Computed properties of VMo2Se6 (P-31m)

This crystal was derived from VSn2Se6 (P-31m; itself made from SnSe2 by substitution) by replacing Sn by Mo.

Our DFT code relaxed the cell in r2SCAN+rVV10, with our DFT code's soft PAW datasets, plane waves to 500 eV, Gaussian smearing of 0.1 eV. That geometry also served for the hybrid HSE06 (VASP). A copy was also relaxed with rVV10 (our DFT code) and BEEF-vdW (VASP).

Computing times, on virtual CPUs of a shared AMD EPYC server
Method | k-points | One run
r2SCAN+rVV10 (our DFT code) | 6×6×6 | 60 s on 1 CPU
r2SCAN+rVV10 (VASP) | 6×6×6 | not given
rVV10 (our DFT code) | 6×6×6 | 36 s on 1 CPU
BEEF-vdW (VASP) | 6×6×6 | not given
r2SCAN (VASP) | 6×6×6 | not given
HSE06 (VASP) | 6×6×6 | not given
PBEsol+DMFT (w2dynamics) | 8×8×6 | not given
One run is the wall time to compute the 9-atom cell from scratch, at fixed geometry with those k-points, plus any analysis of its bands, orbitals and charges, which differs between methods. HSE06 (VASP) takes its exact exchange from every second k-point along each axis. DMFT's k-points and times are for primitive cells, which can have fewer atoms, and one run covers its bands and all the iterations of its loop.

The cell's proportions changed by 27% as it relaxed. A machine-learned potential finds that this structure, once disturbed, distorts and gains at least 56 meV per atom. HSE06 tends to make a metal's bands too wide and its moments too large, so a GGA is often nearer to measurement. BEEF-vdW is a GGA with nonlocal correlation for dispersion forces, fitted with surface chemistry in mind. The density of states is a broadened average over interpolated bands, and can be 20% or more from the value at the Fermi level itself.

{"space_group": "P-31m (No. 162)", "abc_angstrom": [5.753, 5.753, 6.419], "angles": [90, 90, 120], "sites": [["V", "1a", 0, 0, 0], ["Se", "6k", 0, 0.3248, 0.2542], ["Mo", "2c", 0.3333, 0.6667, 0]]}

Property | Method and value
Formation energy (eV/atom) | r2SCAN+rVV10 gives −0.608, rVV10 gives −0.464, BEEF-vdW gives −0.492
Volume per atom (Å³) | r2SCAN+rVV10 gives 20.44, rVV10 gives 21.07, BEEF-vdW gives 22.22
Density of states at E_F (states/eV per atom) | r2SCAN+rVV10 gives 0.34, HSE06 gives 0.23, rVV10 gives 0.40, BEEF-vdW gives 0.35
Highest phonon at Γ (cm⁻¹) | rVV10 gives 311

It has no band gap in r2SCAN+rVV10, and the states at the Fermi level are mainly Mo d, Se p and V d. It has none in HSE06 either. Dynamical mean-field theory (PBEsol+DMFT in w2dynamics; U = 3.2 eV and J = 0.53 eV on Mo d; U = 4.9 eV and J = 0.64 eV on V d; a static U of 3 eV on Se p) describes the paramagnet at 600 K. Such results depend on U and J, and some true Mott insulators stay metals. The paramagnet is a Fermi liquid. It has a mass enhancement of 1.2 and no large unscreened d moment.

At 0 K, rVV10 finds it unstable, with imaginary vibration at the zone centre (down to 104i cm⁻¹).